Relaxed structures: In2PCl

In In2PCl, every In atom was replaced by Al or Ga. Each began in the structure of In2PCl, and the atoms and the lattice relaxed within its symmetry.

In2PCl (R-3m), unstable to distortion according to a learned potential, relaxed in PBE (VASP):
{"group": "R-3m", "cell": {"a": 4.148, "c": 20.722}, "sites": [["Cl", "3b", 0, 0, 0.5], ["In", "6c", 0, 0, 0.2658], ["P", "3a", 0, 0, 0]]}

Al2PCl (R-3m), unstable to distortion according to a learned potential, relaxed in PBE (VASP):
{"group": "R-3m", "cell": {"a": 3.746, "c": 19.507}, "sites": [["Al", "6c", 0, 0, 0.2664], ["Cl", "3b", 0, 0, 0.5], ["P", "3a", 0, 0, 0]]}

Ga2PCl (R-3m), unstable to distortion according to a learned potential, relaxed in PBE (VASP):
{"group": "R-3m", "cell": {"a": 3.846, "c": 19.399}, "sites": [["Cl", "3b", 0, 0, 0.5], ["Ga", "6c", 0, 0, 0.268], ["P", "3a", 0, 0, 0]]}

Al2PCl (R-3m), held on the lattice of In2PCl, relaxed in PBE (VASP):
{"group": "R-3m", "cell": {"a": 4.148, "c": 20.724}, "sites": [["Al", "6c", 0, 0, 0.2742], ["Cl", "3b", 0, 0, 0.5], ["P", "3a", 0, 0, 0]]}
